Relaxed structures: NbWMo2

In NbWMo2, every W atom was replaced by Ti or Ta. Each began in the structure of NbWMo2, and the atoms and the lattice relaxed within its symmetry.

NbWMo2 (Fm-3m), relaxed in PBEsol (VASP):
{"group": "Fm-3m", "cell": {"a": 6.332}, "sites": [["Mo", "8c", 0.25, 0.25, 0.25], ["Nb", "4b", 0, 0, 0.5], ["W", "4a", 0, 0, 0]]}

NbTiMo2 (Fm-3m), relaxed in PBEsol (VASP):
{"group": "Fm-3m", "cell": {"a": 6.32}, "sites": [["Mo", "8c", 0.25, 0.25, 0.25], ["Nb", "4b", 0, 0, 0.5], ["Ti", "4a", 0, 0, 0]]}

NbTiMo2 (Fm-3m), held on the lattice of NbWMo2, relaxed in PBEsol (VASP):
{"group": "Fm-3m", "cell": {"a": 6.332}, "sites": [["Mo", "8c", 0.25, 0.25, 0.25], ["Nb", "4b", 0, 0, 0.5], ["Ti", "4a", 0, 0, 0]]}
